Relaxed structures: Co3PdNi4

The amount of Au in Co3PdNi4 was varied, by putting it in place of one Ni atom (site 3 of 4) in cells of 32 and 8 atoms. In each cell the atoms and the lattice relaxed.

Au substituting for Ni (site 3 of 4) in Co3PdNi4 (R3m), 6.25% Au, spin-polarized, relaxed in r2SCAN:
{"group": "R3m", "cell": {"a": 5.079, "c": 49.383}, "sites": [["Au", "3a", 0, 0, 0.4997], ["Co", "3a", 0, 0, 0.2489], ["Co", "3a", 0, 0, 0.3778], ["Co", "3a", 0, 0, 0.8746], ["Co", "9b", 0.0001, 0.5, 0.378], ["Co", "9b", 0.0087, 0.5044, 0.876], ["Co", "9b", 0.1673, 0.3347, 0.5817], ["Ni", "3a", 0, 0, 0.1255], ["Ni", "3a", 0, 0, 0.6218], ["Ni", "3a", 0, 0, 0.7511], ["Ni", "9b", 0.0007, 0.5003, 0.622], ["Ni", "9b", 0.1668, 0.3336, 0.8336], ["Ni", "9b", 0.1668, 0.3336, 0.0845], ["Ni", "9b", 0.1712, 0.3425, 0.4578], ["Pd", "3a", 0, 0, 0.0001], ["Pd", "9b", 0.1667, 0.3334, 0.3333]]}

Au substituting for Ni (site 3 of 4) in Co3PdNi4 (R3m), 6.25% Au, spin-polarized, relaxed in PBEsol:
{"group": "R3m", "cell": {"a": 5.05, "c": 48.929}, "sites": [["Au", "3a", 0, 0, 0.5], ["Co", "3a", 0, 0, 0.2489], ["Co", "3a", 0, 0, 0.3781], ["Co", "3a", 0, 0, 0.8748], ["Co", "9b", 0.0099, 0.505, 0.876], ["Co", "9b", 0.167, 0.334, 0.7113], ["Co", "9b", 0.1672, 0.3344, 0.5817], ["Ni", "3a", 0, 0, 0.1255], ["Ni", "3a", 0, 0, 0.6218], ["Ni", "3a", 0, 0, 0.7506], ["Ni", "9b", 0.0002, 0.5001, 0.5003], ["Ni", "9b", 0.0005, 0.5003, 0.622], ["Ni", "9b", 0.0007, 0.5004, 0.751], ["Ni", "9b", 0.1707, 0.3413, 0.4577], ["Pd", "3a", 0, 0, 0.0001], ["Pd", "9b", 0.1667, 0.3333, 0.3334]]}

Au substituting for Ni (site 3 of 4) in Co3PdNi4 (R3m), 25% Au, spin-polarized, relaxed in r2SCAN:
8
Lattice="-1.3054 2.261 0 1.3054 2.261 0 -1.3054 -0.7537 -16.6733" pbc="T T T"
Ni -1.305 0.754 -14.508
Co -1.305 2.261 -12.556
Co 0 1.507 -10.668
Au 0 3.015 -8.322
Ni -1.305 2.261 -6.036
Ni 0 1.507 -4.099
Co 0 3.015 -2.164
Pd 0 0 -0.004

Au substituting for Ni (site 3 of 4) in Co3PdNi4 (R3m), 25% Au, spin-polarized, relaxed in PBEsol:
8
Lattice="-1.2979 2.2481 0 1.2979 2.2481 0 -1.2979 -0.7494 -16.4945" pbc="T T T"
Ni -1.298 0.749 -14.348
Co -1.298 2.248 -12.413
Co 0 1.499 -10.543
Au 0 2.997 -8.24
Ni -1.298 2.248 -5.983
Ni 0 1.499 -4.049
Co 0 2.997 -2.147
Pd -1.298 2.248 -0.008
